Relaxed structures: Ru3ZnSi2

Films of Ru3ZnSi2 were cut with (110) or (101) faces. Each has the bulk's composition, and bare surfaces. Indices refer to the conventional cell of the ordered crystal (P4/mmm). The in-plane lattice was held at the bulk's, and all atoms relaxed.

The (110) surface of Ru3ZnSi2 (P4/mmm), 8.2 Å film, relaxed in r2SCAN (VASP):
24
Lattice="8.9825 0 0 0 4.1255 0 0 0 19.1742" pbc="T T F"
Zn 4.491 0 6.449
Si 1.534 0 6.549
Si 7.449 0 6.549
Ru 2.852 2.063 6.503
Ru 6.131 2.063 6.503
Ru 0 2.063 6.568
Si 1.501 2.063 8.505
Zn 4.491 2.063 8.495
Si 7.481 2.063 8.505
Ru 0 0 8.6
Ru 2.824 0 8.62
Ru 6.158 0 8.62
Ru 0 2.063 10.574
Ru 2.824 2.063 10.554
Ru 6.158 2.063 10.554
Si 1.501 0 10.67
Zn 4.491 0 10.68
Si 7.481 0 10.67
Ru 0 0 12.606
Si 1.534 2.063 12.625
Si 7.449 2.063 12.625
Ru 2.852 0 12.671
Ru 6.131 0 12.671
Zn 4.491 2.063 12.726

The (110) surface of Ru3ZnSi2 (P4/mmm), 8.2 Å film, relaxed in PBEsol (VASP):
24
Lattice="8.946 0 0 0 4.1161 0 0 0 19.1742" pbc="T T F"
Zn 4.473 0 6.427
Si 1.518 0 6.519
Si 7.427 0 6.519
Ru 2.844 2.058 6.533
Ru 6.102 2.058 6.533
Ru 0 2.058 6.585
Si 1.494 2.058 8.523
Zn 4.473 2.058 8.519
Si 7.452 2.058 8.523
Ru 0 0 8.606
Ru 2.818 0 8.611
Ru 6.128 0 8.611
Ru 0 2.058 10.569
Ru 2.818 2.058 10.564
Ru 6.128 2.058 10.564
Si 1.494 0 10.651
Zn 4.473 0 10.655
Si 7.452 0 10.651
Ru 0 0 12.589
Ru 2.844 0 12.641
Ru 6.102 0 12.641
Si 1.518 2.058 12.655
Zn 4.473 2.058 12.747
Si 7.427 2.058 12.655

The (101) surface of Ru3ZnSi2 (P4/mmm), 11.1 Å film, relaxed in r2SCAN (VASP):
24
Lattice="9.4443 0 0 0 2.9172 0 0 0 23.1357" pbc="T T F"
Ru 5.995 0 6.662
Si 0.839 1.459 6.74
Zn 3.911 1.459 7.266
Ru 8.552 0 7.518
Ru 1.933 0 8.233
Si 6.643 1.459 8.407
Si 0.115 1.459 9.23
Ru 4.893 0 9.303
Ru 7.607 0 10.219
Zn 2.915 1.459 10.214
Ru 0.863 0 11.015
Si 5.735 1.459 11.075
Ru 4.061 0 12.121
Si 8.634 1.459 12.061
Ru 6.762 0 12.917
Zn 2.009 1.459 12.922
Ru 0.031 0 13.833
Si 4.809 1.459 13.905
Si 7.725 1.459 14.729
Ru 2.991 0 14.902
Ru 5.817 0 15.618
Zn 1.013 1.459 15.869
Si 4.085 1.459 16.396
Ru 8.374 0 16.474

The (101) surface of Ru3ZnSi2 (P4/mmm), 11.1 Å film, relaxed in PBEsol (VASP):
24
Lattice="9.4075 0 0 0 2.9106 0 0 0 23.1357" pbc="T T F"
Ru 5.966 0 6.683
Si 0.854 1.455 6.738
Zn 3.882 1.455 7.256
Ru 8.523 0 7.525
Ru 1.936 0 8.255
Si 6.641 1.455 8.416
Si 0.117 1.455 9.238
Ru 4.87 0 9.29
Ru 7.577 0 10.225
Zn 2.909 1.455 10.219
Ru 0.865 0 11.023
Si 5.706 1.455 11.07
Ru 4.04 0 12.112
Si 8.606 1.455 12.066
Ru 6.736 0 12.911
Zn 1.996 1.455 12.917
Ru 0.035 0 13.845
Si 4.788 1.455 13.897
Si 7.672 1.455 14.72
Ru 2.969 0 14.881
Ru 5.789 0 15.611
Zn 1.023 1.455 15.88
Si 4.051 1.455 16.397
Ru 8.346 0 16.453
